Relaxed structures: Zr4C3N

In Zr4C3N, one C atom in 12 (site 2 of 2) was replaced by B or P. All runs used one cell of 32 atoms, in which the atoms and the lattice relaxed.

Zr4C3N (R-3m), relaxed in PBEsol (Quantum ESPRESSO):
{"group": "R-3m", "cell": {"a": 3.286, "c": 32.123}, "sites": [["C", "3b", 0, 0, 0.5], ["C", "6c", 0, 0, 0.2517], ["N", "3a", 0, 0, 0], ["Zr", "6c", 0, 0, 0.1253], ["Zr", "6c", 0, 0, 0.3757]]}

B substituting for C (site 2 of 2) in Zr4C3N (R-3m), 1 in 12, relaxed in PBEsol (Quantum ESPRESSO):
{"group": "R-3m", "cell": {"a": 6.583, "c": 32.208}, "sites": [["B", "3b", 0, 0, 0.5], ["C", "6c", 0, 0, 0.2517], ["C", "9d", 0, 0.5, 0.5], ["C", "18h", 0.0008, 0.5004, 0.748], ["N", "3a", 0, 0, 0], ["N", "9e", 0, 0.5, 0], ["Zr", "6c", 0, 0, 0.1254], ["Zr", "6c", 0, 0, 0.3757], ["Zr", "18h", 0.0011, 0.5005, 0.6246], ["Zr", "18h", 0.0045, 0.5022, 0.8754]]}

P substituting for C (site 2 of 2) in Zr4C3N (R-3m), 1 in 12, relaxed in PBEsol (Quantum ESPRESSO):
{"group": "R-3m", "cell": {"a": 6.624, "c": 32.375}, "sites": [["C", "6c", 0, 0, 0.253], ["C", "9d", 0, 0.5, 0.5], ["C", "18h", 0.0011, 0.5006, 0.7477], ["N", "3a", 0, 0, 0], ["N", "9e", 0, 0.5, 0], ["P", "3b", 0, 0, 0.5], ["Zr", "6c", 0, 0, 0.1251], ["Zr", "6c", 0, 0, 0.3754], ["Zr", "18h", 0.0023, 0.5012, 0.6253], ["Zr", "18h", 0.0146, 0.5073, 0.8772]]}
